Relaxed structures: InAl3N4

In InAl3N4, every In atom was replaced by Sc, Ga or Y. Each began in the structure of InAl3N4, and the atoms and the lattice relaxed within its symmetry.

InAl3N4 (P3m1), relaxed in PBE (VASP):
{"group": "P3m1", "cell": {"a": 3.229, "c": 10.546}, "sites": [["Al", "1b", "1/3", "2/3", 0.0012], ["Al", "1c", "2/3", "1/3", 0.2358], ["Al", "1c", "2/3", "1/3", 0.7659], ["In", "1b", "1/3", "2/3", 0.5027], ["N", "1b", "1/3", "2/3", 0.1813], ["N", "1b", "1/3", "2/3", 0.7125], ["N", "1c", "2/3", "1/3", 0.4143], ["N", "1c", "2/3", "1/3", 0.9463]]}

ScAl3N4 (P3m1), relaxed in PBE (VASP):
{"group": "P3m1", "cell": {"a": 3.217, "c": 10.342}, "sites": [["Al", "1b", "1/3", "2/3", 0.0002], ["Al", "1c", "2/3", "1/3", 0.2386], ["Al", "1c", "2/3", "1/3", 0.7621], ["N", "1b", "1/3", "2/3", 0.1855], ["N", "1b", "1/3", "2/3", 0.707], ["N", "1c", "2/3", "1/3", 0.4221], ["N", "1c", "2/3", "1/3", 0.9472], ["Sc", "1b", "1/3", "2/3", 0.4975]]}

GaAl3N4 (P3m1), relaxed in PBE (VASP):
{"group": "P3m1", "cell": {"a": 3.15, "c": 10.16}, "sites": [["Al", "1b", "1/3", "2/3", 0.9999], ["Al", "1c", "2/3", "1/3", 0.246], ["Al", "1c", "2/3", "1/3", 0.7535], ["Ga", "1b", "1/3", "2/3", 0.5006], ["N", "1b", "1/3", "2/3", 0.188], ["N", "1b", "1/3", "2/3", 0.6963], ["N", "1c", "2/3", "1/3", 0.434], ["N", "1c", "2/3", "1/3", 0.9417]]}

YAl3N4 (P3m1), relaxed in PBE (VASP):
{"group": "P3m1", "cell": {"a": 3.272, "c": 10.671}, "sites": [["Al", "1b", "1/3", "2/3", 0.001], ["Al", "1c", "2/3", "1/3", 0.2299], ["Al", "1c", "2/3", "1/3", 0.7726], ["N", "1b", "1/3", "2/3", 0.1802], ["N", "1b", "1/3", "2/3", 0.7194], ["N", "1c", "2/3", "1/3", 0.4071], ["N", "1c", "2/3", "1/3", 0.9514], ["Y", "1b", "1/3", "2/3", 0.4983]]}

YAl3N4 (P3m1), held on the lattice of InAl3N4, relaxed in PBE (VASP):
{"group": "P3m1", "cell": {"a": 3.229, "c": 10.546}, "sites": [["Al", "1b", "1/3", "2/3", 0.0007], ["Al", "1c", "2/3", "1/3", 0.2292], ["Al", "1c", "2/3", "1/3", 0.7726], ["N", "1b", "1/3", "2/3", 0.1801], ["N", "1b", "1/3", "2/3", 0.7199], ["N", "1c", "2/3", "1/3", 0.4066], ["N", "1c", "2/3", "1/3", 0.9516], ["Y", "1b", "1/3", "2/3", 0.4994]]}
